Relaxed structures: CsLaTi2Se6

In CsLaTi2Se6, every Se atom was replaced by S or Te. Each began in the structure of CsLaTi2Se6, and the atoms and the lattice relaxed within its symmetry.

CsLaTi2S6 (P-6m2), held on the lattice of CsLaTi2Se6, relaxed in PBEsol (VASP):
{"group": "P-6m2", "cell": {"a": 6.889, "c": 5.83}, "sites": [["Cs", "1e", "2/3", "1/3", 0], ["La", "1d", "1/3", "2/3", 0.5], ["S", "3j", 0.1669, 0.3338, 0], ["S", "3k", 0.3203, 0.1601, 0.5], ["Ti", "2g", 0, 0, 0.2444]]}
